MgScCuAg3 (R3m)

This crystal was built from MgScCu4 (F-43m) by replacing 75% of the Cu by Ag in an ordered pattern.

The geometry is from r2SCAN (our DFT code, 500 eV cutoff) under symmetry constraints. Values from the hybrid HSE06 (our DFT code), PBEsol (our DFT code) and the machine-learned potential PET-OMat-S follow a separate relaxation.

Computing times, on virtual CPUs of a shared AMD EPYC server
Method | k-points | One run
r2SCAN (our DFT code) | 9×9×9 | 1.8 min on 1 CPU
PBEsol (our DFT code) | 9×9×9 | 76 s on 1 CPU
r2SCAN+D3(BJ)-ATM+SOC (our DFT code) | 9×9×9 | 1.7 min on 2 CPUs
r2SCAN-L (VASP) | 9×9×9 | not given
HSE06 (our DFT code) | 7×7×7 | 70 s on 6 CPUs
PET-OMat-S | n/a | under 1 s on 1 CPU
One run is the wall time to compute the 6-atom cell from scratch, at fixed geometry with those k-points, plus any analysis of its bands, orbitals and charges, which differs between methods.

HSE06 tends to make a metal's bands too wide and its moments too large, so a GGA is often nearer to measurement. The density of states is a broadened average over interpolated bands, and can be 20% or more from the value at the Fermi level itself. The k-mesh alone can make changes of about 3% in the density of states, so its trend here is hardly resolved.

data_MgScCuAg3
_symmetry_space_group_name_H-M 'R3m'
_symmetry_Int_Tables_number 160
_cell_length_a 5.433
_cell_length_b 5.433
_cell_length_c 12.639
_cell_angle_alpha 90
_cell_angle_beta 90
_cell_angle_gamma 120
loop_
_atom_site_label
_atom_site_fract_x
_atom_site_fract_y
_atom_site_fract_z
Mg1 0 0 0.7476
Sc1 0 0 0.0016
Ag1 0.167 0.3339 0.2085
Cu1 0 0 0.3753

At 0 K, r2SCAN finds no imaginary vibration at the zone centre. Its r2SCAN energy of mixing from MgScCu4 and MgScAg4 in the F-43m structure is +29 meV/atom.

Formation energy (eV/atom): r2SCAN gives −0.114, HSE06 gives −0.124, PBEsol gives −0.150, PET-OMat-S gives −0.133
Volume per atom (Å³): r2SCAN gives 17.95, HSE06 gives 18.36, PBEsol gives 17.52, PET-OMat-S gives 18.37
Bulk modulus (GPa): HSE06 gives 84, PBEsol gives 100, PET-OMat-S gives 80
Density of states within 0.4 eV of E_F (states/eV per atom): r2SCAN gives 0.49, HSE06 gives 0.43, PBEsol gives 0.54
Shear modulus (GPa): HSE06 gives 38, PBEsol gives 41, PET-OMat-S gives 30
Debye temperature from elasticity (K): HSE06 gives 298, PBEsol gives 306, PET-OMat-S gives 265

It has no band gap in r2SCAN. It has none in HSE06 either.